Relaxed structures: CsPbBr3

In CsPbBr3, every Br atom was replaced by Cl or I. Each began in the structure of CsPbBr3, and the atoms and the lattice relaxed within its symmetry.

CsPbBr3 (R-3c), relaxed in PBEsol+D3(BJ) (VASP):
{"group": "R-3c", "cell": {"a": 8.297, "c": 18.881}, "sites": [["Br", "18e", 0, 0.426, 0.25], ["Cs", "6a", 0, 0, 0.25], ["Pb", "6b", 0, 0, 0]]}

CsPbBr3 (R-3c), relaxed in SCAN+rVV10 (VASP):
{"group": "R-3c", "cell": {"a": 8.392, "c": 19.524}, "sites": [["Br", "18e", 0, 0.4346, 0.25], ["Cs", "6a", 0, 0, 0.25], ["Pb", "6b", 0, 0, 0]]}

CsPbCl3 (R-3c), relaxed in HSE06 (VASP):
{"group": "R-3c", "cell": {"a": 8.073, "c": 19.277}, "sites": [["Cl", "18e", 0, 0.4388, 0.25], ["Cs", "6a", 0, 0, 0.25], ["Pb", "6b", 0, 0, 0]]}

CsPbCl3 (R-3c), relaxed in PBEsol (Quantum ESPRESSO):
{"group": "R-3c", "cell": {"a": 7.976, "c": 18.792}, "sites": [["Cl", "18e", 0, 0.4338, 0.25], ["Cs", "6a", 0, 0, 0.25], ["Pb", "6b", 0, 0, 0]]}

CsPbCl3 (R-3c), relaxed in r2SCAN (VASP):
{"group": "R-3c", "cell": {"a": 8.063, "c": 19.032}, "sites": [["Cl", "18e", 0, 0.4392, 0.25], ["Cs", "6a", 0, 0, 0.25], ["Pb", "6b", 0, 0, 0]]}

CsPbCl3 (R-3c), relaxed in PBEsol+D3(BJ) (VASP):
{"group": "R-3c", "cell": {"a": 7.929, "c": 18.217}, "sites": [["Cl", "18e", 0, 0.4285, 0.25], ["Cs", "6a", 0, 0, 0.25], ["Pb", "6b", 0, 0, 0]]}

CsPbCl3 (R-3c), relaxed in SCAN+rVV10 (VASP):
{"group": "R-3c", "cell": {"a": 8.01, "c": 18.77}, "sites": [["Cl", "18e", 0, 0.4408, 0.25], ["Cs", "6a", 0, 0, 0.25], ["Pb", "6b", 0, 0, 0]]}

CsPbI3 (R-3c), relaxed in HSE06 (VASP):
{"group": "R-3c", "cell": {"a": 9.009, "c": 21.388}, "sites": [["Cs", "6a", 0, 0, 0.25], ["I", "18e", 0, 0.4337, 0.25], ["Pb", "6b", 0, 0, 0]]}

CsPbI3 (R-3c), relaxed in PBEsol (Quantum ESPRESSO):
{"group": "R-3c", "cell": {"a": 8.895, "c": 20.684}, "sites": [["Cs", "6a", 0, 0, 0.25], ["I", "18e", 0, 0.4288, 0.25], ["Pb", "6b", 0, 0, 0]]}

CsPbI3 (R-3c), relaxed in r2SCAN (VASP):
{"group": "R-3c", "cell": {"a": 9.02, "c": 21.181}, "sites": [["Cs", "6a", 0, 0, 0.25], ["I", "18e", 0, 0.4334, 0.25], ["Pb", "6b", 0, 0, 0]]}

CsPbI3 (R-3c), relaxed in PBEsol+D3(BJ) (VASP):
{"group": "R-3c", "cell": {"a": 8.847, "c": 19.745}, "sites": [["Cs", "6a", 0, 0, 0.25], ["I", "18e", 0, 0.42, 0.25], ["Pb", "6b", 0, 0, 0]]}

CsPbI3 (R-3c), relaxed in SCAN+rVV10 (VASP):
{"group": "R-3c", "cell": {"a": 8.95, "c": 20.767}, "sites": [["Cs", "6a", 0, 0, 0.25], ["I", "18e", 0, 0.4317, 0.25], ["Pb", "6b", 0, 0, 0]]}

CsPbCl3 (R-3c), held on the lattice of CsPbBr3, relaxed in HSE06 (VASP):
{"group": "R-3c", "cell": {"a": 8.449, "c": 20.158}, "sites": [["Cl", "18e", 0, 0.462, 0.25], ["Cs", "6a", 0, 0, 0.25], ["Pb", "6b", 0, 0, 0]]}

CsPbCl3 (R-3c), held on the lattice of CsPbBr3, relaxed in PBEsol (Quantum ESPRESSO):
{"group": "R-3c", "cell": {"a": 8.347, "c": 19.569}, "sites": [["Cl", "18e", 0, 0.454, 0.25], ["Cs", "6a", 0, 0, 0.25], ["Pb", "6b", 0, 0, 0]]}

CsPbCl3 (R-3c), held on the lattice of CsPbBr3, relaxed in r2SCAN (VASP):
{"group": "R-3c", "cell": {"a": 8.445, "c": 19.898}, "sites": [["Cl", "18e", 0, 0.462, 0.25], ["Cs", "6a", 0, 0, 0.25], ["Pb", "6b", 0, 0, 0]]}

CsPbCl3 (R-3c), held on the lattice of CsPbBr3, relaxed in PBEsol+D3(BJ) (VASP):
{"group": "R-3c", "cell": {"a": 8.298, "c": 18.87}, "sites": [["Cl", "18e", 0, 0.4464, 0.25], ["Cs", "6a", 0, 0, 0.25], ["Pb", "6b", 0, 0, 0]]}

CsPbCl3 (R-3c), held on the lattice of CsPbBr3, relaxed in SCAN+rVV10 (VASP):
{"group": "R-3c", "cell": {"a": 8.392, "c": 19.526}, "sites": [["Cl", "18e", 0, 0.4686, 0.25], ["Cs", "6a", 0, 0, 0.25], ["Pb", "6b", 0, 0, 0]]}
